Relaxed structures: Ni

One point defect at a time was put into pure Ni: Ni vacancy; Ni interstitial; O interstitial. The perfect cell has 27 atoms. Its lattice was held, and the atoms relaxed.

A neutral Ni interstitial in Ni (Fm-3m), 27-atom cell, spin-polarized, relaxed in PBE (Quantum ESPRESSO):
{"group": "Fm-3m", "cell": {"a": 10.553}, "sites": [["Ni", "4a", 0, 0, 0], ["Ni", "4b", 0, 0, 0.5], ["Ni", "24e", 0, 0, 0.3019], ["Ni", "32f", 0.1657, 0.1657, 0.3343], ["Ni", "48h", 0, 0.1682, 0.1682]]}
